Crystal record: AgSbSn (Pmc21)

This crystal was modelled from AgInSn (Pmc21) by replacing In by Sb.

How was it computed?
The geometry is from r2SCAN (our DFT code, 500 eV cutoff) under symmetry constraints. Values from PBEsol (our DFT code) follow a separate relaxation.

Computing times, on virtual CPUs of a shared Intel Xeon server
Method | k-points | One run
r2SCAN (our DFT code) | 12×6×6 | 4.7 min on 1 CPU
PBEsol (our DFT code) | 12×6×6 | 2.9 min on 1 CPU
TM (VASP) | 12×6×6 | not given
r2SCAN+D3(BJ) (our DFT code) | 12×6×6 | 4.5 min on 2 CPUs
HSE06 (our DFT code) | 10×5×5 | 3 min on 6 CPUs
HISS (our DFT code) | 10×5×5 | 2.4 min on 6 CPUs
One run is the wall time to compute the 6-atom cell from scratch, at fixed geometry with those k-points, plus any analysis of its bands, orbitals and charges, which differs between methods.

A machine-learned potential finds that this structure, once disturbed, distorts and gains at least 7 meV per atom. The plasma energy is the unscreened one, from the bands' slopes on the Fermi surface, which was sampled on a fine grid of its own, and not on the k-mesh. It is not the plasmon's energy, which is shifted by transitions between bands. Among metals that have been measured, Drude fits to optical data mostly come within 10% of such values for simple and noble metals. They are up to about 40% lower for transition metals and their compounds, and lower still for strongly correlated ones. The mean over directions is a root mean square. The product ρλ of resistivity and mean free path follows from the Fermi surface alone, which was sampled on a fine grid of its own, and not on the k-mesh. It assumes one mean free path λ for all electrons, and gives neither ρ nor λ by itself. The smaller it is, the less resistivity a thin film's or wire's surfaces add. As a guide to real films it is rough: among metals that have been measured, fits to resistivity against thickness match it for some, and are larger for most, at times tenfold. The mean over directions is a harmonic one.

Where are the atoms?
The crystal is orthorhombic (Pmc21). Its primitive cell in POSCAR format:
AgSbSn
1.0
3.145 0 0
0 6.9014 0
0 0 6.8377
Ag Sb Sn
2 2 2
Direct
0 0.2533 0.9978
0 0.7467 0.4978
0.5 0.0998 0.6471
0.5 0.9002 0.1471
0.5 0.4072 0.3403
0.5 0.5928 0.8403

What does the calculation predict?
Property | Method and value
Formation energy (eV/atom) | r2SCAN gives 0.130, PBEsol gives 0.033
Volume per atom (Å³) | r2SCAN gives 24.74, PBEsol gives 23.86
Drude plasma energy (mean over directions), in eV | r2SCAN gives 6.49, PBEsol gives 6.53
Resistivity times mean free path, ρλ (mean over directions), in 10⁻¹⁶ Ω m² | r2SCAN gives 12.9, PBEsol gives 12.2

It has no band gap in r2SCAN. It has none in HSE06 or HISS either.

What is known of its stability?
At 0 K, PBEsol finds almost no stiffness against one strain. In r2SCAN it is unstable against its elements.